Relaxed structures: Ti2NbCo

The outermost plane of Co on both faces of a (110) film of Ti2NbCo was replaced by Fe, Ni or Ir. The film has 16 atoms in its cell. They relaxed, at the in-plane lattice that an earlier step gave it.

A (110) film of Ti2NbCo, about 8 Å thick (on the ordered crystal's own axes), relaxed in PBEsol (GPAW):
16
Lattice="6.5254 0 0 0 4.2447 0 0 0 19.3671" pbc="T T F"
Ti 1.859 2.122 6.477
Ti 4.666 2.122 6.477
Nb 0 0 6.63
Co 3.263 0 6.743
Nb 0 2.122 8.542
Co 3.263 2.122 8.545
Ti 1.823 0 8.635
Ti 4.702 0 8.635
Ti 1.823 2.122 10.732
Ti 4.702 2.122 10.732
Nb 0 0 10.825
Co 3.263 0 10.822
Co 3.263 2.122 12.624
Nb 0 2.122 12.737
Ti 1.859 0 12.89
Ti 4.666 0 12.89

A (110) film of Ti2NbCo, about 8 Å thick (on the ordered crystal's own axes), with Fe for the outermost Co, relaxed in PBEsol (GPAW):
16
Lattice="6.5254 0 0 0 4.2447 0 0 0 19.3855" pbc="T T F"
Ti 1.892 2.122 6.482
Ti 4.634 2.122 6.482
Nb 0 0 6.659
Fe 3.263 0 6.742
Ti 1.838 0 8.635
Ti 4.688 0 8.635
Nb 0 2.122 8.555
Co 3.263 2.122 8.553
Nb 0 0 10.831
Co 3.263 0 10.832
Ti 1.838 2.122 10.751
Ti 4.688 2.122 10.751
Fe 3.263 2.122 12.643
Nb 0 2.122 12.726
Ti 1.892 0 12.904
Ti 4.634 0 12.904

A (110) film of Ti2NbCo, about 8 Å thick (on the ordered crystal's own axes), with Ni for the outermost Co, relaxed in PBEsol (GPAW):
16
Lattice="6.5254 0 0 0 4.2447 0 0 0 19.3855" pbc="T T F"
Ti 1.795 2.122 6.492
Ti 4.73 2.122 6.492
Nb 0 0 6.608
Ni 3.263 0 6.699
Nb 0 2.122 8.551
Co 3.263 2.122 8.556
Ti 1.809 0 8.653
Ti 4.716 0 8.653
Ti 1.809 2.122 10.732
Ti 4.716 2.122 10.732
Nb 0 0 10.834
Co 3.263 0 10.829
Ni 3.263 2.122 12.686
Nb 0 2.122 12.778
Ti 1.795 0 12.894
Ti 4.73 0 12.894

A (110) film of Ti2NbCo, about 8 Å thick (on the ordered crystal's own axes), with Ir for the outermost Co, relaxed in PBEsol (GPAW):
16
Lattice="6.5254 0 0 0 4.2447 0 0 0 19.3855" pbc="T T F"
Ti 1.803 2.122 6.401
Ti 4.722 2.122 6.401
Nb 0 0 6.6
Ir 3.263 0 6.617
Nb 0 2.122 8.526
Co 3.263 2.122 8.545
Ti 1.802 0 8.666
Ti 4.724 0 8.666
Ti 1.802 2.122 10.72
Ti 4.724 2.122 10.72
Co 3.263 0 10.84
Nb 0 0 10.859
Nb 0 2.122 12.786
Ir 3.263 2.122 12.769
Ti 1.803 0 12.985
Ti 4.722 0 12.985
